Relaxed structures: ZrSnS2Se2

Sheets with different numbers of (100) layers were taken from layered ZrSnS2Se2, stacked as in the bulk. Indices refer to the conventional cell of the ordered crystal (Pm). Each sheet stands free in vacuum, and its atoms and in-plane lattice relaxed.

ZrSnS2Se2 (Pm), relaxed in PBE+D3(BJ) (VASP):
{"group": "Pm", "cell": {"a": 5.94, "b": 3.697, "c": 6.568, "beta": 91.3}, "sites": [["S", "1a", 0.2457, 0, 0.658], ["S", "1b", 0.2557, 0.5, 0.1749], ["Se", "1a", 0.7364, 0, 0.3109], ["Se", "1b", 0.7391, 0.5, 0.8496], ["Sn", "1b", 0.9782, 0.5, 0.5104], ["Zr", "1a", 0.045, 0, 0.9962]]}

A sheet of ZrSnS2Se2 (Pm), 1 layer, relaxed in PBE+D3(BJ) (VASP):
6
Lattice="3.6742 0 0 0 6.5907 0 0 0 16.0855" pbc="T T F"
Se 1.837 0.949 6.522
Se 0 4.57 6.471
Sn 1.837 3.23 7.909
Zr 0 0.01 8.377
S 0 2.279 9.505
S 1.837 5.438 9.611

A sheet of ZrSnS2Se2 (Pm), 2 layers, relaxed in PBE+D3(BJ) (VASP):
12
Lattice="3.6854 0 0 0 6.5834 0 0 0 22.026" pbc="T T F"
Se 1.843 0.963 6.499
Se 0 4.558 6.463
Sn 1.843 3.235 7.896
Zr 0 0.04 8.34
S 0 2.294 9.496
S 1.843 5.456 9.569
Se 1.843 1.062 12.481
Se 0 4.628 12.452
Sn 1.843 3.328 13.882
Zr 0 0.125 14.316
S 0 2.398 15.472
S 1.843 5.573 15.567
